Relaxed structures: PdAg

In PdAg, one Pd atom in 16 was replaced by Cu or In. All runs used one cell of 32 atoms, in which the atoms and the lattice relaxed.

PdAg (R-3m), relaxed in SOGGA (VASP):
{"group": "R-3m", "cell": {"a": 2.783, "c": 13.638}, "sites": [["Ag", "3b", 0, 0, 0.5], ["Pd", "3a", 0, 0, 0]]}

PdAg (R-3m), relaxed in HSE06 (our DFT code):
{"group": "R-3m", "cell": {"a": 2.849, "c": 13.789}, "sites": [["Ag", "3b", 0, 0, 0.5], ["Pd", "3a", 0, 0, 0]]}

Cu substituting for Pd in PdAg (R-3m), 1 in 16, relaxed in r2SCAN (our DFT code):
{"group": "R-3m", "cell": {"a": 11.313, "c": 13.744}, "sites": [["Ag", "3b", 0, 0, 0.5], ["Ag", "9d", 0, 0.5, 0.5], ["Ag", "18g", 0, 0.2505, 0.5], ["Ag", "18h", 0.0826, 0.1653, 0.1657], ["Cu", "3a", 0, 0, 0], ["Pd", "9e", 0, 0.5, 0], ["Pd", "18f", 0, 0.2472, 0], ["Pd", "18h", 0.0836, 0.1671, 0.6669]]}

Cu substituting for Pd in PdAg (R-3m), 1 in 16, relaxed in PBEsol (our DFT code):
{"group": "R-3m", "cell": {"a": 11.176, "c": 13.663}, "sites": [["Ag", "3b", 0, 0, 0.5], ["Ag", "9d", 0, 0.5, 0.5], ["Ag", "18g", 0, 0.2504, 0.5], ["Ag", "18h", 0.0827, 0.1654, 0.1656], ["Cu", "3a", 0, 0, 0], ["Pd", "9e", 0, 0.5, 0], ["Pd", "18f", 0, 0.2478, 0], ["Pd", "18h", 0.0835, 0.167, 0.6669]]}

Cu substituting for Pd in PdAg (R-3m), 1 in 16, relaxed in SOGGA (VASP):
{"group": "R-3m", "cell": {"a": 11.117, "c": 13.61}, "sites": [["Ag", "3b", 0, 0, 0.5], ["Ag", "9d", 0, 0.5, 0.5], ["Ag", "18g", 0, 0.2504, 0.5], ["Ag", "18h", 0.0827, 0.1654, 0.1656], ["Cu", "3a", 0, 0, 0], ["Pd", "9e", 0, 0.5, 0], ["Pd", "18f", 0, 0.248, 0], ["Pd", "18h", 0.0835, 0.167, 0.6669]]}

Cu substituting for Pd in PdAg (R-3m), 1 in 16, relaxed in HSE06 (our DFT code):
{"group": "R-3m", "cell": {"a": 11.393, "c": 13.746}, "sites": [["Ag", "3b", 0, 0, 0.5], ["Ag", "9d", 0, 0.5, 0.5], ["Ag", "18g", 0, 0.2504, 0.5], ["Ag", "18h", 0.0828, 0.1656, 0.1661], ["Cu", "3a", 0, 0, 0], ["Pd", "9e", 0, 0.5, 0], ["Pd", "18f", 0, 0.2474, 0], ["Pd", "18h", 0.0835, 0.1671, 0.6668]]}

In substituting for Pd in PdAg (R-3m), 1 in 16, relaxed in r2SCAN (our DFT code):
{"group": "R-3m", "cell": {"a": 11.323, "c": 13.925}, "sites": [["Ag", "3b", 0, 0, 0.5], ["Ag", "9d", 0, 0.5, 0.5], ["Ag", "18g", 0, 0.2498, 0.5], ["Ag", "18h", 0.0841, 0.1682, 0.1705], ["In", "3a", 0, 0, 0], ["Pd", "9e", 0, 0.5, 0], ["Pd", "18f", 0, 0.2494, 0], ["Pd", "18h", 0.0836, 0.1672, 0.6655]]}

In substituting for Pd in PdAg (R-3m), 1 in 16, relaxed in PBEsol (our DFT code):
{"group": "R-3m", "cell": {"a": 11.206, "c": 13.79}, "sites": [["Ag", "3b", 0, 0, 0.5], ["Ag", "9d", 0, 0.5, 0.5], ["Ag", "18g", 0, 0.2497, 0.5], ["Ag", "18h", 0.0841, 0.1682, 0.17], ["In", "3a", 0, 0, 0], ["Pd", "9e", 0, 0.5, 0], ["Pd", "18f", 0, 0.2504, 0], ["Pd", "18h", 0.0835, 0.1669, 0.6657]]}

In substituting for Pd in PdAg (R-3m), 1 in 16, relaxed in SOGGA (VASP):
{"group": "R-3m", "cell": {"a": 11.153, "c": 13.72}, "sites": [["Ag", "3b", 0, 0, 0.5], ["Ag", "9d", 0, 0.5, 0.5], ["Ag", "18g", 0, 0.2497, 0.5], ["Ag", "18h", 0.0841, 0.1682, 0.1698], ["In", "3a", 0, 0, 0], ["Pd", "9e", 0, 0.5, 0], ["Pd", "18f", 0, 0.2507, 0], ["Pd", "18h", 0.0834, 0.1668, 0.6658]]}

In substituting for Pd in PdAg (R-3m), 1 in 16, relaxed in HSE06 (our DFT code):
{"group": "R-3m", "cell": {"a": 11.382, "c": 13.96}, "sites": [["Ag", "3b", 0, 0, 0.5], ["Ag", "9d", 0, 0.5, 0.5], ["Ag", "18g", 0, 0.25, 0.5], ["Ag", "18h", 0.0841, 0.1681, 0.171], ["In", "3a", 0, 0, 0], ["Pd", "9e", 0, 0.5, 0], ["Pd", "18f", 0, 0.2482, 0], ["Pd", "18h", 0.0837, 0.1674, 0.6654]]}
